Zr3Hf2TiGe2Si (Amm2)

Zr3Hf2TiGe2Si was modelled from Zr3Ti3Ge2Si (P-62m) by replacing 66.7% of the Ti by Hf in an ordered pattern.

How was it computed?
Structure relaxed by r2SCAN in our DFT code. Relaxed separately: PBEsol (our DFT code) and the machine-learned potential PET-OMat-S.

Computing times, on virtual CPUs of a shared Intel Xeon server
Method | k-points | One run
r2SCAN (our DFT code) | 5×5×8 | 3.4 min on 2 CPUs
PBEsol (our DFT code) | 5×5×8 | 3.8 min on 1 CPU
rMS-RPBEl (VASP) | 5×5×8 | not given
PET-OMat-S | n/a | under 1 s on 1 CPU
One run is the wall time to compute the 9-atom cell from scratch, at fixed geometry with those k-points, plus any analysis of its bands, orbitals and charges, which differs between methods.

The density of states is a broadened average over interpolated bands, and can be 20% or more from the value at the Fermi level itself.

Where are the atoms?
{"space_group": "Amm2 (No. 38)", "abc_angstrom": [3.783, 12.587, 7.216], "angles": [90, 90, 90], "sites": [["Si", "2a", 0, 0, 0.9877], ["Ti", "2b", 0.5, 0, 0.7525], ["Hf", "4e", 0.5, 0.1243, 0.1237], ["Ge", "4e", 0.5, 0.3356, 0.0042], ["Zr", "2a", 0, 0, 0.4079], ["Zr", "4d", 0, 0.2998, 0.298]]}

What does the calculation predict?
Property | Method and value
Formation energy (eV/atom) | r2SCAN gives −0.813, PBEsol gives −0.804, PET-OMat-S gives −0.726
Volume per atom (Å³) | r2SCAN gives 19.09, PBEsol gives 18.62, PET-OMat-S gives 19.22
Bulk modulus (GPa) | PBEsol gives 139, PET-OMat-S gives 125
Density of states within 0.4 eV of E_F (states/eV per atom) | r2SCAN gives 0.59, PBEsol gives 0.67
Shear modulus (GPa) | PBEsol gives 83, PET-OMat-S gives 67

It has no band gap in r2SCAN, and the states at the Fermi level are mainly Zr d and Hf d.

What is known of its stability?
At 0 K, r2SCAN finds no imaginary vibration at the zone centre. Its r2SCAN energy of mixing from Zr3Ti3Ge2Si and Zr3Hf3Ge2Si in the P-62m structure is +7 meV/atom.